Pb2Cd2Se3S (I4/mmm)

This crystal was built from SnZnS2 (Pm; itself made from SnO by substitution) by replacing Zn by Cd, then replacing Sn by Pb, then replacing 75% of the S by Se in an ordered pattern.

How was it computed?
Structure relaxed by LDA in a DFT program. Relaxed separately: the machine-learned potential MACE-MPA-0.

Computing times, on virtual CPUs of a shared Intel Xeon (Granite Rapids) server
Method | k-points | One run
LDA | 7×7×7 | 2.2 min on 1 CPU
MACE-MPA-0 | n/a | under 1 s on 1 CPU
One run is the wall time to compute the 8-atom cell from scratch, at fixed geometry with those k-points, plus any analysis of its bands, orbitals and charges, which differs between methods.

A machine-learned potential finds that this structure, once disturbed, distorts and gains at least 29 meV per atom. The density of states is a broadened average over interpolated bands, and can be 20% or more from the value at the Fermi level itself. The formation energy's elemental references include the S8 molecule.

Where are the atoms?
data_Pb2Cd2Se3S
_symmetry_space_group_name_H-M 'I4/mmm'
_symmetry_Int_Tables_number 139
_cell_length_a 5.754
_cell_length_b 5.754
_cell_length_c 11.572
_cell_angle_alpha 90
_cell_angle_beta 90
_cell_angle_gamma 90
loop_
_atom_site_label
_atom_site_fract_x
_atom_site_fract_y
_atom_site_fract_z
Se1 0 0.5 0.25
S1 0 0 0.5
Se2 0 0 0
Cd1 0 0 0.2581
Pb1 0 0.5 0

What does the calculation predict?
Property | LDA | MACE-MPA-0
Formation energy (eV/atom) | −0.469 | −0.494
Volume per atom (Å³) | 23.94 | 26.30
Bulk modulus (GPa) | n/a | 49
Density of states within 0.4 eV of E_F (states/eV per atom) | 0.17 | n/a

It has no band gap in LDA.

What is known of its stability?
At 0 K, MACE-MPA-0 finds it unstable, with imaginary vibration at the zone centre (down to 28i cm⁻¹).